Zr7TiSi8 (Cm)

This crystal was built from HfSi (Pnma) by replacing 87.5% of the Hf by Zr in an ordered pattern, then replacing Hf by Ti.

How was it computed?
We optimised the atoms and lattice with plane-wave r2SCAN in VASP, keeping the symmetry. For comparison we relaxed it with the machine-learned potential PET-OMAD-S.

Computing times, on virtual CPUs of a shared Intel Xeon server
Method | k-points | One run
r2SCAN (VASP) | 5×5×4 | 2.5 min on 8 CPUs
TM (VASP) | 5×5×4 | 8.5 min on 6 CPUs
PET-OMAD-S | n/a | under 1 s on 1 CPU
One run is the wall time to compute the 16-atom cell from scratch, at fixed geometry with those k-points, plus any analysis of its bands, orbitals and charges, which differs between methods.

The density of states is a broadened average over interpolated bands, and can be 20% or more from the value at the Fermi level itself.

What does the calculation predict?
Property | Method and value
Formation energy (eV/atom) | r2SCAN gives −0.945, PET-OMAD-S gives −0.997
Volume per atom (Å³) | r2SCAN gives 17.34, PET-OMAD-S gives 16.97
Bulk modulus (GPa) | PET-OMAD-S gives 136
Density of states within 0.4 eV of E_F (states/eV per atom) | r2SCAN gives 0.30

It has no band gap in r2SCAN, and the states at the Fermi level are mainly Zr d.

What is known of its stability?
At 0 K, PET-OMAD-S finds no imaginary vibration at the zone centre.

Where are the atoms?
data_Zr7TiSi8
_symmetry_space_group_name_H-M 'Cm'
_symmetry_Int_Tables_number 8
_cell_length_a 10.565
_cell_length_b 7.549
_cell_length_c 6.955
_cell_angle_alpha 90
_cell_angle_beta 90.23
_cell_angle_gamma 90
loop_
_atom_site_label
_atom_site_fract_x
_atom_site_fract_y
_atom_site_fract_z
Si1 0.1926 0 0.0394
Si2 0.6922 0 0.042
Si3 0.0563 0.2465 0.9522
Si4 0.4453 0.2529 0.4621
Si5 0.3035 0 0.5451
Si6 0.8088 0 0.5435
Zr1 0.9371 0 0.1754
Zr2 0.4378 0 0.1762
Zr3 0.3121 0.2503 0.824
Zr4 0.1875 0.2492 0.3251
Ti1 0.0621 0 0.6763
Zr5 0.5631 0 0.6753